Relaxed structures: Au2Cu2Sn

One point defect at a time was put into Au2Cu2Sn: Cu vacancy (9-fold site); Cu-on-Au antisite (10-fold site); Sn-on-Au antisite (10-fold site). The perfect cell has 25 atoms. Its lattice was held, and the atoms relaxed.

Au2Cu2Sn (I4mm), relaxed in PBEsol:
{"group": "I4mm", "cell": {"a": 3.369, "c": 14.143}, "sites": [["Au", "2a", 0, 0, 0.0083], ["Au", "2a", 0, 0, 0.2004], ["Cu", "2a", 0, 0, 0.6066], ["Cu", "2a", 0, 0, 0.7885], ["Sn", "2a", 0, 0, 0.3962]]}

A neutral Cu vacancy (9-fold site) in Au2Cu2Sn (I4mm), 25-atom cell, relaxed in r2SCAN:
{"group": "I4", "cell": {"a": 7.618, "c": 14.159}, "sites": [["Au", "2a", 0, 0, 0.5968], ["Au", "2a", 0, 0, 0.7907], ["Au", "8c", 0.089, 0.3052, 0.2926], ["Au", "8c", 0.0984, 0.2942, 0.0995], ["Cu", "2a", 0, 0, 0.1928], ["Cu", "8c", 0.1006, 0.3043, 0.5115], ["Cu", "8c", 0.1041, 0.2958, 0.6927], ["Sn", "2a", 0, 0, 0.4023], ["Sn", "8c", 0.1008, 0.2924, 0.905]]}

A neutral Cu vacancy (9-fold site) in Au2Cu2Sn (I4mm), 25-atom cell, relaxed in PBEsol:
{"group": "I4", "cell": {"a": 7.534, "c": 14.143}, "sites": [["Au", "2a", 0, 0, 0.5967], ["Au", "2a", 0, 0, 0.7896], ["Au", "8c", 0.0915, 0.3068, 0.2918], ["Au", "8c", 0.0989, 0.288, 0.0992], ["Cu", "2a", 0, 0, 0.1965], ["Cu", "8c", 0.0961, 0.3063, 0.5121], ["Cu", "8c", 0.1015, 0.2977, 0.6922], ["Sn", "2a", 0, 0, 0.4023], ["Sn", "8c", 0.1024, 0.2922, 0.9054]]}

A neutral Cu-on-Au antisite (10-fold site) in Au2Cu2Sn (I4mm), 25-atom cell, relaxed in r2SCAN:
{"group": "I4", "cell": {"a": 7.618, "c": 14.159}, "sites": [["Au", "2a", 0, 0, 0.3833], ["Au", "8c", 0.0966, 0.3051, 0.6989], ["Au", "8c", 0.0982, 0.2939, 0.8923], ["Cu", "2a", 0, 0, 0.2012], ["Cu", "2a", 0, 0, 0.6121], ["Cu", "2a", 0, 0, 0.7912], ["Cu", "8c", 0.0992, 0.2857, 0.1144], ["Cu", "8c", 0.1, 0.2936, 0.2924], ["Sn", "2a", 0, 0, 0.01], ["Sn", "8c", 0.0945, 0.2996, 0.5026]]}

A neutral Cu-on-Au antisite (10-fold site) in Au2Cu2Sn (I4mm), 25-atom cell, relaxed in PBEsol:
{"group": "I4", "cell": {"a": 7.534, "c": 14.143}, "sites": [["Au", "2a", 0, 0, 0.3842], ["Au", "8c", 0.0958, 0.3047, 0.6989], ["Au", "8c", 0.0982, 0.2948, 0.8915], ["Cu", "2a", 0, 0, 0.2019], ["Cu", "2a", 0, 0, 0.6121], ["Cu", "2a", 0, 0, 0.7914], ["Cu", "8c", 0.0993, 0.2858, 0.1145], ["Cu", "8c", 0.0998, 0.2934, 0.2924], ["Sn", "2a", 0, 0, 0.0095], ["Sn", "8c", 0.0952, 0.2998, 0.503]]}

A neutral Sn-on-Au antisite (10-fold site) in Au2Cu2Sn (I4mm), 25-atom cell, relaxed in r2SCAN:
{"group": "I4", "cell": {"a": 7.618, "c": 14.159}, "sites": [["Au", "2a", 0, 0, 0.3981], ["Au", "8c", 0.1, 0.2968, 0.6987], ["Au", "8c", 0.1055, 0.3078, 0.8924], ["Cu", "2a", 0, 0, 0.6103], ["Cu", "2a", 0, 0, 0.7933], ["Cu", "8c", 0.0988, 0.3011, 0.1115], ["Cu", "8c", 0.1046, 0.3103, 0.2936], ["Sn", "2a", 0, 0, 0.206], ["Sn", "2a", 0, 0, 0.9916], ["Sn", "8c", 0.1048, 0.3013, 0.5041]]}

A neutral Sn-on-Au antisite (10-fold site) in Au2Cu2Sn (I4mm), 25-atom cell, relaxed in PBEsol:
{"group": "I4", "cell": {"a": 7.534, "c": 14.143}, "sites": [["Au", "2a", 0, 0, 0.3968], ["Au", "8c", 0.1001, 0.2971, 0.6989], ["Au", "8c", 0.1056, 0.3085, 0.8918], ["Cu", "2a", 0, 0, 0.6108], ["Cu", "2a", 0, 0, 0.7941], ["Cu", "8c", 0.0991, 0.3017, 0.1114], ["Cu", "8c", 0.1049, 0.3092, 0.2937], ["Sn", "2a", 0, 0, 0.2054], ["Sn", "2a", 0, 0, 0.9917], ["Sn", "8c", 0.105, 0.3011, 0.5045]]}
